Relaxed structures: NbMo2Pt

One point defect at a time was put into NbMo2Pt: Nb vacancy; Mo vacancy; Mo-on-Pt antisite. The perfect cell has 32 atoms. Its lattice was held, and the atoms relaxed.

NbMo2Pt (P42/mmc), relaxed in r2SCAN+SOC:
{"group": "P4_2/mmc", "cell": {"a": 5.03, "c": 5.069}, "sites": [["Mo", "4k", 0.2503, 0.5, 0.5], ["Nb", "2e", 0, 0, 0.25], ["Pt", "2c", 0, 0.5, 0]]}

A neutral Nb vacancy in NbMo2Pt (P42/mmc), 32-atom cell, relaxed in r2SCAN:
{"group": "I-4m2", "cell": {"a": 10.063, "c": 10.141}, "sites": [["Mo", "16j", 0.1222, 0.2467, 0.3718], ["Mo", "16j", 0.1258, 0.2468, 0.8775], ["Nb", "2b", 0, 0, 0.5], ["Nb", "2c", 0, 0.5, 0.25], ["Nb", "2d", 0, 0.5, 0.75], ["Nb", "4e", 0, 0, 0.2314], ["Nb", "4f", 0, 0.5, 0.502], ["Pt", "8i", 0, 0.2491, 0.1143], ["Pt", "8i", 0, 0.2533, 0.6277]]}

A neutral Nb vacancy in NbMo2Pt (P42/mmc), 32-atom cell, relaxed in PBEsol:
{"group": "I-4m2", "cell": {"a": 10.003, "c": 10.07}, "sites": [["Mo", "16j", 0.1227, 0.2478, 0.3728], ["Mo", "16j", 0.1261, 0.2481, 0.8777], ["Nb", "2b", 0, 0, 0.5], ["Nb", "2c", 0, 0.5, 0.25], ["Nb", "2d", 0, 0.5, 0.75], ["Nb", "4e", 0, 0, 0.2321], ["Nb", "4f", 0, 0.5, 0.5016], ["Pt", "8i", 0, 0.2475, 0.1154], ["Pt", "8i", 0, 0.2516, 0.6286]]}

A neutral Nb vacancy in NbMo2Pt (P42/mmc), 32-atom cell, relaxed in r2SCAN+SOC:
{"group": "I-4m2", "cell": {"a": 10.06, "c": 10.137}, "sites": [["Mo", "16j", 0.1223, 0.2467, 0.3719], ["Mo", "16j", 0.1257, 0.2469, 0.8776], ["Nb", "2b", 0, 0, 0.5], ["Nb", "2c", 0, 0.5, 0.25], ["Nb", "2d", 0, 0.5, 0.75], ["Nb", "4e", 0, 0, 0.2316], ["Nb", "4f", 0, 0.5, 0.5018], ["Pt", "8i", 0, 0.2494, 0.1151], ["Pt", "8i", 0, 0.2532, 0.6276]]}

A neutral Mo vacancy in NbMo2Pt (P42/mmc), 32-atom cell, relaxed in r2SCAN:
{"group": "Imm2", "cell": {"a": 10.063, "b": 10.141, "c": 10.063}, "sites": [["Mo", "2a", 0, 0, 0.1211], ["Mo", "2a", 0, 0, 0.612], ["Mo", "2a", 0, 0, 0.8721], ["Mo", "2b", 0, 0.5, 0.1288], ["Mo", "2b", 0, 0.5, 0.3741], ["Mo", "2b", 0, 0.5, 0.6261], ["Mo", "2b", 0, 0.5, 0.8759], ["Mo", "8e", 0.1234, 0.2463, 0.0007], ["Mo", "8e", 0.1243, 0.248, 0.5002], ["Nb", "8e", 0.2431, 0.1242, 0.2529], ["Nb", "8e", 0.2456, 0.1253, 0.7491], ["Pt", "4c", 0.2448, 0.5, 0.5005], ["Pt", "4c", 0.2492, 0, 0.4957], ["Pt", "4d", 0, 0.2501, 0.2561], ["Pt", "4d", 0, 0.2583, 0.7496]]}

A neutral Mo vacancy in NbMo2Pt (P42/mmc), 32-atom cell, relaxed in PBEsol:
{"group": "Imm2", "cell": {"a": 10.003, "b": 10.07, "c": 10.003}, "sites": [["Mo", "2a", 0, 0, 0.1232], ["Mo", "2a", 0, 0, 0.6116], ["Mo", "2a", 0, 0, 0.8723], ["Mo", "2b", 0, 0.5, 0.128], ["Mo", "2b", 0, 0.5, 0.3745], ["Mo", "2b", 0, 0.5, 0.6257], ["Mo", "2b", 0, 0.5, 0.876], ["Mo", "8e", 0.1237, 0.2473, 0.0007], ["Mo", "8e", 0.1246, 0.2493, 0.4998], ["Nb", "8e", 0.2441, 0.1244, 0.253], ["Nb", "8e", 0.2461, 0.1252, 0.7489], ["Pt", "4c", 0.2464, 0.5, 0.5009], ["Pt", "4c", 0.2487, 0, 0.4959], ["Pt", "4d", 0, 0.2494, 0.2556], ["Pt", "4d", 0, 0.2566, 0.7493]]}

A neutral Mo vacancy in NbMo2Pt (P42/mmc), 32-atom cell, relaxed in r2SCAN+SOC:
{"group": "Imm2", "cell": {"a": 10.06, "b": 10.137, "c": 10.06}, "sites": [["Mo", "2a", 0, 0, 0.1219], ["Mo", "2a", 0, 0, 0.6116], ["Mo", "2a", 0, 0, 0.8723], ["Mo", "2b", 0, 0.5, 0.1284], ["Mo", "2b", 0, 0.5, 0.3744], ["Mo", "2b", 0, 0.5, 0.6259], ["Mo", "2b", 0, 0.5, 0.876], ["Mo", "8e", 0.1234, 0.2465, 0.0008], ["Mo", "8e", 0.1243, 0.2482, 0.5], ["Nb", "8e", 0.2434, 0.1243, 0.2529], ["Nb", "8e", 0.2458, 0.1253, 0.749], ["Pt", "4c", 0.2451, 0.5, 0.5006], ["Pt", "4c", 0.2492, 0, 0.4959], ["Pt", "4d", 0, 0.2502, 0.2558], ["Pt", "4d", 0, 0.2578, 0.7495]]}

A neutral Mo-on-Pt antisite in NbMo2Pt (P42/mmc), 32-atom cell, relaxed in r2SCAN:
{"group": "Immm", "cell": {"a": 10.063, "b": 10.063, "c": 10.141}, "sites": [["Mo", "2a", 0, 0, 0], ["Mo", "8l", 0, 0.1233, 0.2486], ["Mo", "8l", 0, 0.3743, 0.249], ["Mo", "8n", 0.1237, 0.2476, 0], ["Mo", "8n", 0.1247, 0.2496, 0.5], ["Nb", "8m", 0.247, 0.5, 0.3755], ["Nb", "8m", 0.2499, 0, 0.3753], ["Pt", "2b", 0, 0.5, 0.5], ["Pt", "2c", 0, 0, 0.5], ["Pt", "2d", 0, 0.5, 0], ["Pt", "8k", 0.25, 0.25, 0.25]]}

A neutral Mo-on-Pt antisite in NbMo2Pt (P42/mmc), 32-atom cell, relaxed in PBEsol:
{"group": "Immm", "cell": {"a": 10.003, "b": 10.003, "c": 10.07}, "sites": [["Mo", "2a", 0, 0, 0], ["Mo", "8l", 0, 0.1233, 0.2489], ["Mo", "8l", 0, 0.3744, 0.2491], ["Mo", "8n", 0.1237, 0.2481, 0], ["Mo", "8n", 0.1248, 0.2497, 0.5], ["Nb", "8m", 0.2474, 0.5, 0.3756], ["Nb", "8m", 0.25, 0, 0.3753], ["Pt", "2b", 0, 0.5, 0.5], ["Pt", "2c", 0, 0, 0.5], ["Pt", "2d", 0, 0.5, 0], ["Pt", "8k", 0.25, 0.25, 0.25]]}

A neutral Mo-on-Pt antisite in NbMo2Pt (P42/mmc), 32-atom cell, relaxed in r2SCAN+SOC:
{"group": "Immm", "cell": {"a": 10.06, "b": 10.06, "c": 10.137}, "sites": [["Mo", "2a", 0, 0, 0], ["Mo", "8l", 0, 0.1234, 0.2487], ["Mo", "8l", 0, 0.3743, 0.2489], ["Mo", "8n", 0.1237, 0.2477, 0], ["Mo", "8n", 0.1247, 0.2496, 0.5], ["Nb", "8m", 0.2471, 0.5, 0.3755], ["Nb", "8m", 0.2499, 0, 0.3753], ["Pt", "2b", 0, 0.5, 0.5], ["Pt", "2c", 0, 0, 0.5], ["Pt", "2d", 0, 0.5, 0], ["Pt", "8k", 0.25, 0.25, 0.25]]}
